Relaxed structures: Sc2NS

In Sc2NS, every N atom was replaced by C or O. Each began in the structure of Sc2NS, and the atoms and the lattice relaxed within its symmetry.

Sc2NS (R-3m), relaxed in LDA (GPAW):
{"group": "R-3m", "cell": {"a": 3.305, "c": 17.13}, "sites": [["N", "3a", 0, 0, 0], ["S", "3b", 0, 0, 0.5], ["Sc", "6c", 0, 0, 0.2652]]}

Sc2NS (R-3m), relaxed in r2SCAN-L (VASP):
{"group": "R-3m", "cell": {"a": 3.371, "c": 17.424}, "sites": [["N", "3a", 0, 0, 0], ["S", "3b", 0, 0, 0.5], ["Sc", "6c", 0, 0, 0.2653]]}

Sc2CS (R-3m), relaxed in PBEsol (our DFT code):
{"group": "R-3m", "cell": {"a": 3.414, "c": 17.539}, "sites": [["C", "3a", 0, 0, 0], ["S", "3b", 0, 0, 0.5], ["Sc", "6c", 0, 0, 0.2638]]}

Sc2CS (R-3m), relaxed in LDA (GPAW):
{"group": "R-3m", "cell": {"a": 3.382, "c": 17.356}, "sites": [["C", "3a", 0, 0, 0], ["S", "3b", 0, 0, 0.5], ["Sc", "6c", 0, 0, 0.2636]]}

Sc2CS (R-3m), relaxed in r2SCAN (our DFT code):
{"group": "R-3m", "cell": {"a": 3.452, "c": 17.735}, "sites": [["C", "3a", 0, 0, 0], ["S", "3b", 0, 0, 0.5], ["Sc", "6c", 0, 0, 0.2643]]}

Sc2OS (R-3m), relaxed in LDA (GPAW):
{"group": "R-3m", "cell": {"a": 3.318, "c": 16.803}, "sites": [["O", "3a", 0, 0, 0], ["S", "3b", 0, 0, 0.5], ["Sc", "6c", 0, 0, 0.2664]]}

Sc2OS (R-3m), relaxed in r2SCAN (our DFT code):
{"group": "R-3m", "cell": {"a": 3.393, "c": 17.102}, "sites": [["O", "3a", 0, 0, 0], ["S", "3b", 0, 0, 0.5], ["Sc", "6c", 0, 0, 0.2664]]}

Sc2OS (R-3m), relaxed in r2SCAN-L (VASP):
{"group": "R-3m", "cell": {"a": 3.393, "c": 17.119}, "sites": [["O", "3a", 0, 0, 0], ["S", "3b", 0, 0, 0.5], ["Sc", "6c", 0, 0, 0.2664]]}

Sc2CS (R-3m), held on the lattice of Sc2NS, relaxed in PBEsol (our DFT code):
{"group": "R-3m", "cell": {"a": 3.338, "c": 17.297}, "sites": [["C", "3a", 0, 0, 0], ["S", "3b", 0, 0, 0.5], ["Sc", "6c", 0, 0, 0.2633]]}

Sc2CS (R-3m), held on the lattice of Sc2NS, relaxed in LDA (GPAW):
{"group": "R-3m", "cell": {"a": 3.305, "c": 17.131}, "sites": [["C", "3a", 0, 0, 0], ["S", "3b", 0, 0, 0.5], ["Sc", "6c", 0, 0, 0.2631]]}

Sc2CS (R-3m), held on the lattice of Sc2NS, relaxed in r2SCAN (our DFT code):
{"group": "R-3m", "cell": {"a": 3.374, "c": 17.43}, "sites": [["C", "3a", 0, 0, 0], ["S", "3b", 0, 0, 0.5], ["Sc", "6c", 0, 0, 0.2638]]}

Sc2CS (R-3m), held on the lattice of Sc2NS, relaxed in r2SCAN-L (VASP):
{"group": "R-3m", "cell": {"a": 3.371, "c": 17.424}, "sites": [["C", "3a", 0, 0, 0], ["S", "3b", 0, 0, 0.5], ["Sc", "6c", 0, 0, 0.2637]]}
